Relaxed structures: PbSi3C2Ge2

A uniaxial stress strained PbSi3C2Ge2 along [001]. Positive strain is tensile. Indices refer to the conventional cell of the ordered crystal (Cmm2). The atoms and the rest of the lattice relaxed, so that the only stress is the imposed one.

PbSi3C2Ge2 (Cmm2), -1% uniaxial strain along [001], relaxed in r2SCAN (VASP):
{"group": "Cmm2", "cell": {"a": 6.364, "b": 7.929, "c": 5.318}, "sites": [["C", "4e", 0, 0.2003, 0.9874], ["Ge", "4d", 0.2383, 0.5, 0.5485], ["Pb", "2b", 0, 0.5, 0.133], ["Si", "2a", 0, 0, 0.1854], ["Si", "4c", 0.25, 0.25, 0.8049]]}

PbSi3C2Ge2 (Cmm2), -1% uniaxial strain along [001], relaxed in PBE (VASP):
{"group": "Cmm2", "cell": {"a": 6.324, "b": 8.065, "c": 5.417}, "sites": [["C", "4e", 0, 0.1984, 0.9875], ["Ge", "4d", 0.2319, 0.5, 0.5537], ["Pb", "2b", 0, 0.5, 0.1232], ["Si", "2a", 0, 0, 0.1787], ["Si", "4c", 0.25, 0.25, 0.8079]]}

PbSi3C2Ge2 (Cmm2), -2% uniaxial strain along [001], relaxed in r2SCAN (VASP):
{"group": "Cmm2", "cell": {"a": 6.379, "b": 7.955, "c": 5.264}, "sites": [["C", "4e", 0, 0.2004, 0.9879], ["Ge", "4d", 0.2387, 0.5, 0.5486], ["Pb", "2b", 0, 0.5, 0.1318], ["Si", "2a", 0, 0, 0.1859], ["Si", "4c", 0.25, 0.25, 0.8046]]}

PbSi3C2Ge2 (Cmm2), -2% uniaxial strain along [001], relaxed in PBE (VASP):
{"group": "Cmm2", "cell": {"a": 6.348, "b": 8.074, "c": 5.363}, "sites": [["C", "4e", 0, 0.1986, 0.9878], ["Ge", "4d", 0.2334, 0.5, 0.553], ["Pb", "2b", 0, 0.5, 0.1232], ["Si", "2a", 0, 0, 0.1803], ["Si", "4c", 0.25, 0.25, 0.8074]]}

PbSi3C2Ge2 (Cmm2), -3% uniaxial strain along [001], relaxed in r2SCAN (VASP):
{"group": "Cmm2", "cell": {"a": 6.396, "b": 7.981, "c": 5.211}, "sites": [["C", "4e", 0, 0.2006, 0.9883], ["Ge", "4d", 0.2392, 0.5, 0.5489], ["Pb", "2b", 0, 0.5, 0.1306], ["Si", "2a", 0, 0, 0.1859], ["Si", "4c", 0.25, 0.25, 0.8045]]}

PbSi3C2Ge2 (Cmm2), -3% uniaxial strain along [001], relaxed in PBE (VASP):
{"group": "Cmm2", "cell": {"a": 6.372, "b": 8.087, "c": 5.308}, "sites": [["C", "4e", 0, 0.1988, 0.9882], ["Ge", "4d", 0.2349, 0.5, 0.5525], ["Pb", "2b", 0, 0.5, 0.1232], ["Si", "2a", 0, 0, 0.1813], ["Si", "4c", 0.25, 0.25, 0.807]]}

PbSi3C2Ge2 (Cmm2), -3% uniaxial strain along [001], other dimensions held, relaxed in r2SCAN (VASP):
{"group": "Cmm2", "cell": {"a": 6.348, "b": 7.907, "c": 5.211}, "sites": [["C", "4e", 0, 0.2008, 0.9888], ["Ge", "4d", 0.2392, 0.5, 0.5483], ["Pb", "2b", 0, 0.5, 0.1309], ["Si", "2a", 0, 0, 0.1871], ["Si", "4c", 0.25, 0.25, 0.8039]]}

PbSi3C2Ge2 (Cmm2), -3% uniaxial strain along [001], other dimensions held, relaxed in PBE (VASP):
{"group": "Cmm2", "cell": {"a": 6.302, "b": 8.053, "c": 5.308}, "sites": [["C", "4e", 0, 0.1988, 0.9893], ["Ge", "4d", 0.2341, 0.5, 0.5525], ["Pb", "2b", 0, 0.5, 0.122], ["Si", "2a", 0, 0, 0.1819], ["Si", "4c", 0.25, 0.25, 0.8063]]}
